Relaxed structures: Fe2CoPd2Ni

A uniaxial stress strained Fe2CoPd2Ni along [010]. Positive strain is tensile. Indices refer to the conventional cell of the ordered crystal (Amm2). The atoms and the rest of the lattice relaxed, so that the only stress is the imposed one.

Fe2CoPd2Ni (Amm2), -1.5% uniaxial strain along [010], spin-polarized, relaxed in PBE (VASP):
{"group": "Amm2", "cell": {"a": 3.769, "b": 3.642, "c": 11.205}, "sites": [["Co", "2a", 0, 0, 0.672], ["Fe", "2a", 0, 0, 0.3302], ["Fe", "2a", 0, 0, 0.9988], ["Ni", "2b", 0.5, 0, 0.8322], ["Pd", "2b", 0.5, 0, 0.1712], ["Pd", "2b", 0.5, 0, 0.4957]]}

Fe2CoPd2Ni (Amm2), +1.5% uniaxial strain along [010], spin-polarized, relaxed in PBE (VASP):
{"group": "Amm2", "cell": {"a": 3.742, "b": 3.753, "c": 11.023}, "sites": [["Co", "2a", 0, 0, 0.3268], ["Fe", "2a", 0, 0, 0.0026], ["Fe", "2a", 0, 0, 0.6698], ["Ni", "2b", 0.5, 0, 0.1678], ["Pd", "2b", 0.5, 0, 0.5038], ["Pd", "2b", 0.5, 0, 0.8293]]}

Fe2CoPd2Ni (Amm2), +3% uniaxial strain along [010], spin-polarized, relaxed in PBE (VASP):
{"group": "Amm2", "cell": {"a": 3.732, "b": 3.809, "c": 10.935}, "sites": [["Co", "2a", 0, 0, 0.3261], ["Fe", "2a", 0, 0, 0.0033], ["Fe", "2a", 0, 0, 0.6698], ["Ni", "2b", 0.5, 0, 0.1677], ["Pd", "2b", 0.5, 0, 0.5036], ["Pd", "2b", 0.5, 0, 0.8296]]}

Fe2CoPd2Ni (Amm2), +3% uniaxial strain along [010], other dimensions held, spin-polarized, relaxed in PBE (VASP):
{"group": "Amm2", "cell": {"a": 3.754, "b": 3.809, "c": 11.113}, "sites": [["Co", "2a", 0, 0, 0.3262], ["Fe", "2a", 0, 0, 0.0028], ["Fe", "2a", 0, 0, 0.67], ["Ni", "2b", 0.5, 0, 0.1678], ["Pd", "2b", 0.5, 0, 0.5037], ["Pd", "2b", 0.5, 0, 0.8295]]}
